Relaxed structures: Ca3NiGa3

In Ca3NiGa3, one Ni atom in 4 was replaced by Fe or Pd. All runs used one cell of 28 atoms, in which the atoms and the lattice relaxed.

Ca3NiGa3 (P-1), relaxed in PBEsol:
{"group": "P-1", "cell": {"a": 4.113, "b": 5.864, "c": 13.986, "alpha": 89.65, "beta": 81.8, "gamma": 69.62}, "sites": [["Ca", "2i", 0.0144, 0.7402, 0.2365], ["Ca", "2i", 0.1883, 0.6987, 0.9213], ["Ca", "2i", 0.3696, 0.646, 0.6122], ["Ga", "2i", 0.1337, 0.1863, 0.5412], ["Ga", "2i", 0.3072, 0.1513, 0.2404], ["Ga", "2i", 0.4742, 0.1264, 0.9217], ["Ni", "2i", 0.3423, 0.9316, 0.3896]]}

Fe substituting for Ni in Ca3NiGa3 (P-1), 1 in 4, spin-polarized, relaxed in PBEsol:
28
Lattice="5.4966 -2.0922 -0.0552 -0.0025 -8.3763 -0.0014 -0.5041 -2.0961 -13.5966" pbc="T T T"
Ca 3.414 -8.388 -12.561
Ga 0.254 -8.385 -12.52
Ga 0.249 -4.185 -12.529
Ca 3.424 -4.178 -12.545
Ca 1.091 -10.485 -10.388
Ca 1.092 -6.268 -10.417
Ga 4.392 -10.447 -10.301
Ga 4.362 -6.306 -10.336
Ca 3.261 -8.341 -8.369
Ca 3.33 -4.22 -8.367
Ni 0.064 -8.432 -8.092
Ni 0.09 -4.131 -8.143
Ga 0.769 -6.274 -7.421
Ga 1.076 -2.099 -7.381
Ga 3.974 -10.47 -6.282
Ga 4.132 -6.292 -6.232
Fe 4.982 -4.161 -5.61
Ni 4.854 -8.412 -5.464
Ca 1.654 -8.328 -5.307
Ca 1.713 -4.236 -5.297
Ga 0.575 -2.095 -3.369
Ga 0.644 -6.281 -3.299
Ca 3.887 -2.073 -3.264
Ca 3.907 -6.301 -3.236
Ca 1.581 -8.385 -1.088
Ga 4.757 -8.38 -1.117
Ca 1.586 -4.176 -1.093
Ga 4.749 -4.176 -1.117

Fe substituting for Ni in Ca3NiGa3 (P-1), 1 in 4, spin-polarized, relaxed in r2SCAN (doubtful):
28
Lattice="5.5468 -2.1418 -0.0603 0.003 -8.56 -0.0075 -0.499 -2.1516 -13.6751" pbc="T T T"
Ga 0.264 -8.571 -12.604
Ca 3.477 -8.574 -12.648
Ga 0.268 -4.295 -12.609
Ca 3.486 -4.293 -12.64
Ca 1.111 -10.732 -10.513
Ca 1.098 -6.413 -10.495
Ga 4.459 -10.705 -10.388
Ga 4.427 -6.44 -10.395
Ca 3.276 -8.559 -8.46
Ca 3.351 -4.299 -8.413
Ni 0.089 -8.602 -8.187
Ni 0.089 -4.255 -8.204
Ga 0.727 -6.423 -7.474
Ga 0.957 -2.149 -7.49
Ga 4.12 -10.665 -6.317
Ga 4.194 -6.481 -6.292
Ni 4.918 -8.584 -5.492
Fe 4.97 -4.28 -5.545
Ca 1.725 -8.525 -5.341
Ca 1.723 -4.316 -5.335
Ga 0.612 -6.419 -3.344
Ga 0.683 -2.14 -3.298
Ca 3.958 -6.417 -3.241
Ca 3.938 -2.142 -3.248
Ca 1.59 -8.557 -1.088
Ga 4.805 -8.554 -1.132
Ca 1.594 -4.277 -1.086
Ga 4.801 -4.279 -1.121

Fe substituting for Ni in Ca3NiGa3 (P-1), 1 in 4, spin-polarized, relaxed in HSE06 (doubtful):
28
Lattice="5.6095 -2.1523 -0.0517 0.0039 -8.5996 -0.013 -0.5307 -2.1704 -13.8177" pbc="T T T"
Ca 3.48 -8.615 -12.772
Ga 0.24 -4.333 -12.752
Ca 3.486 -4.334 -12.771
Ga 0.239 -8.614 -12.729
Ca 1.121 -10.812 -10.66
Ca 1.085 -6.428 -10.588
Ga 4.499 -10.768 -10.489
Ga 4.438 -6.475 -10.497
Ca 3.223 -8.6 -8.592
Ca 3.392 -4.325 -8.487
Ni 0.097 -8.668 -8.307
Ni 0.097 -4.278 -8.341
Ga 0.947 -2.178 -7.599
Ga 0.567 -6.464 -7.529
Ga 4.196 -10.654 -6.42
Ga 4.299 -6.566 -6.397
Fe 4.982 -4.294 -5.587
Ca 1.748 -8.556 -5.393
Ni 4.941 -8.623 -5.443
Ca 1.733 -4.352 -5.383
Ga 0.639 -6.452 -3.354
Ca 4.002 -6.461 -3.267
Ga 0.72 -2.146 -3.303
Ca 3.972 -2.137 -3.263
Ca 1.633 -8.585 -1.086
Ga 4.869 -8.589 -1.119
Ca 1.637 -4.306 -1.092
Ga 4.874 -4.3 -1.134

Pd substituting for Ni in Ca3NiGa3 (P-1), 1 in 4, relaxed in PBEsol:
28
Lattice="5.4866 -2.0859 -0.005 0.0088 -8.32 -0.0164 -0.6356 -2.1066 -13.8454" pbc="T T T"
Ga 0.115 -8.345 -12.762
Ca 3.27 -8.343 -12.756
Ga 0.119 -4.196 -12.765
Ca 3.268 -4.205 -12.763
Ca 0.968 -10.451 -10.639
Ca 0.937 -6.248 -10.576
Ga 4.214 -10.442 -10.521
Ga 4.183 -6.266 -10.521
Ca 3.113 -8.329 -8.554
Ca 3.202 -4.196 -8.473
Ni -0.003 -8.365 -8.436
Ni 0.005 -4.173 -8.45
Ga 0.802 -2.111 -7.586
Ga 0.628 -6.262 -7.507
Ga 4.076 -10.302 -6.423
Ga 4.131 -6.356 -6.412
Ca 1.663 -8.316 -5.384
Ni 4.855 -8.334 -5.368
Ca 1.667 -4.181 -5.374
Pd 4.819 -4.159 -5.44
Ga 0.685 -6.238 -3.316
Ca 3.924 -6.247 -3.278
Ga 0.721 -2.077 -3.256
Ca 3.918 -2.076 -3.263
Ca 1.617 -8.305 -1.079
Ga 4.757 -8.313 -1.078
Ca 1.616 -4.17 -1.077
Ga 4.763 -4.169 -1.079

Pd substituting for Ni in Ca3NiGa3 (P-1), 1 in 4, relaxed in r2SCAN:
28
Lattice="5.5463 -2.1134 -0.0155 0.0103 -8.4264 -0.0184 -0.617 -2.1366 -13.9011" pbc="T T T"
Ga 0.14 -8.454 -12.819
Ca 3.345 -8.454 -12.825
Ga 0.144 -4.255 -12.817
Ca 3.342 -4.265 -12.827
Ca 0.995 -10.588 -10.708
Ga 4.295 -10.576 -10.572
Ga 4.264 -6.355 -10.564
Ca 0.967 -6.334 -10.638
Ca 3.165 -8.446 -8.594
Ni 0.012 -8.473 -8.455
Ni 0.015 -4.232 -8.461
Ca 3.248 -4.246 -8.519
Ga 0.631 -6.346 -7.558
Ga 0.786 -2.139 -7.644
Ga 4.171 -10.434 -6.439
Ga 4.206 -6.439 -6.431
Pd 4.877 -4.216 -5.483
Ca 1.695 -8.43 -5.407
Ni 4.922 -8.436 -5.422
Ca 1.693 -4.227 -5.398
Ga 0.683 -6.316 -3.34
Ca 3.977 -6.323 -3.285
Ga 0.724 -2.103 -3.265
Ca 3.972 -2.105 -3.268
Ca 1.626 -8.409 -1.084
Ga 4.814 -8.421 -1.093
Ca 1.623 -4.224 -1.08
Ga 4.822 -4.221 -1.091

Pd substituting for Ni in Ca3NiGa3 (P-1), 1 in 4, relaxed in HSE06:
28
Lattice="5.5991 -2.1237 -0.014 0.0147 -8.4557 -0.0278 -0.6317 -2.1592 -14.0157" pbc="T T T"
Ga 0.13 -8.501 -12.929
Ca 3.357 -8.505 -12.937
Ga 0.129 -4.29 -12.922
Ca 3.352 -4.299 -12.934
Ca 1.009 -10.644 -10.806
Ga 4.33 -10.632 -10.665
Ca 0.979 -6.375 -10.729
Ga 4.297 -6.399 -10.651
Ca 3.172 -8.492 -8.676
Ni 0.025 -4.264 -8.556
Ca 3.26 -4.273 -8.599
Ni 0.019 -8.511 -8.548
Ga 0.74 -2.159 -7.699
Ga 0.592 -6.377 -7.62
Ga 4.252 -10.478 -6.509
Ga 4.295 -6.468 -6.501
Ca 1.722 -8.463 -5.452
Ni 4.961 -8.471 -5.454
Pd 4.915 -4.236 -5.512
Ca 1.723 -4.244 -5.436
Ga 0.697 -6.336 -3.373
Ca 4.009 -6.349 -3.315
Ga 0.727 -2.108 -3.296
Ca 4 -2.107 -3.289
Ca 1.658 -8.437 -1.095
Ga 4.872 -8.449 -1.109
Ca 1.655 -4.235 -1.091
Ga 4.874 -4.237 -1.102
